Relaxed structures: SnS2

A second layer was laid on a sheet of SnS2, in different stackings. The atoms and the in-plane lattice relaxed, and the threefold axis kept the layers from sliding.

A sheet of SnS2, two layers, parallel, S over a deeper S, relaxed in PBE+D3(BJ):
6
Lattice="3.6667 0 0 -1.8334 3.1755 0 0 0 21.8982" pbc="T T F"
S 1.833 1.058 6.554
Sn 0 2.117 8.037
S 0 0 9.518
S 1.833 1.058 12.38
Sn 0 2.117 13.861
S 0 0 15.344
